Sr3Ti4Mn2O15 (C2/m)

The starting structure is that of BaTi2O5 (C2/m), with the Ti on one of its sites replaced by Mn, and Ba replaced by Sr.

VASP relaxed the atoms and the lattice in PBE+U, with PBE PAW potentials (O, Ti_pv, Mn_pv, Sr_sv), a 520 eV cutoff, Gaussian smearing of 0.05 eV, U = 3.9 eV on Mn d and 6×6×3 k-points along the computed cell's own vectors. r2SCAN was run once at that geometry, with no U, from the same starting spins. The spins are collinear and spin–orbit coupling is left out, so no moment has an orbital part. An atom's moment is the part within a sphere round it, so the atoms' moments needn't add up to the cell's. In a test, such moments on V to Ni lay typically 0.2 to 0.4 μB from measured ordered moments. In a test, a search of spin orders like the one below ended with antiparallel spins for three in four known antiferromagnets, and with parallel ones for seven in eight ferromagnets.

Computing times, on virtual CPUs of a shared Intel Xeon server
Method | k-points | Work | Runs | Total CPU time
PBE+U (VASP) | 6×6×3 | 1 cell of 24 atoms, relaxed | 5 | 6.7 h
r2SCAN (VASP) | 6×6×3 | 1 cell of 24 atoms, fixed geometry | 1 | 2 h
A total includes any relaxation, mostly from another method's geometry, and further runs for band edges, spin states, other properties or references, whose cells and meshes can differ.

In a metal, r2SCAN tends to overstate moments. The PBE+U formation energy is against the pure elements, each relaxed by the same method but with no U on Mn. It includes the fitted corrections of Wang et al. (2021) that the Materials Project uses: −0.687 eV for each O and −1.668 eV for each Mn. In a test on known compounds, such values lay typically 0.05 eV per atom from measured enthalpies, and over 0.18 in one case of ten. It doesn't show whether the crystal is stable against other compounds.

Net spin moment of the 24-atom cell: PBE+U gives 6.09 μB, r2SCAN gives 6.01 μB
Formation energy: PBE+U gives −3.075 eV/atom
Volume: PBE+U gives 12.40 Å³ per atom

In PBE+U the state given has parallel spins, and no gap or one of under 0.1 eV. Its spins started with sizes of 0.6 μB on Ti and 5 μB on Mn. The crystal was first relaxed from a start with parallel spins, and one other pattern of signs was then tried at that geometry. The first state is the one given. The other had antiparallel spins that cancel, and lay within 1 meV per atom of Mn of it, above or below. So small a difference leaves the true order open. The relaxation kept the symmetry of the atoms and their starting spins. Any distortions of under 0.02 Å were then averaged out.

The crystal is monoclinic (C2/m). Its 24-atom cell in extended XYZ format, in Å:
24
Lattice="0 -3.855 0 -8.3364 1.9275 -0.0286 2.0803 0 -9.2562" pbc="T T T"
O 0 0 0
O -6.844 -1.927 -2.866
O 0.588 0 -6.419
O -4.791 -1.927 -1.008
O -1.465 0 -8.277
O -3.131 -1.927 -3.697
O -3.125 0 -5.588
O -1.517 -1.927 -6.176
O -4.739 0 -3.109
O -6.159 0 -7.46
O -0.097 -1.927 -1.824
O -5.375 -1.927 -5.405
O -0.881 0 -3.88
O -4.098 -1.927 -7.596
O -2.158 0 -1.689
Ti -5.012 -1.927 -2.721
Ti -1.244 0 -6.564
Ti -2.701 0 -3.439
Ti -3.555 -1.927 -5.845
Mn -0.246 0 -2.011
Mn -6.01 -1.927 -7.274
Sr 1.04 -1.927 -4.628
Sr -6.267 0 -0.054
Sr 0.011 -1.927 -9.231

Spin moments in μB, in the same order of atoms:
PBE+U: −0.11 −0.03 −0.03 −0.01 −0.01 0.00 0.00 0.00 0.00 −0.09 −0.09 −0.07 −0.07 −0.04 −0.04 0.01 0.01 0.02 0.02 3.26 3.26 0.00 0.00 0.00
r2SCAN: 0.04 0.00 0.00 0.00 0.00 0.00 0.00 0.00 0.00 0.05 0.05 −0.03 −0.03 −0.01 −0.01 0.01 0.01 0.02 0.02 2.87 2.87 0.00 0.00 0.00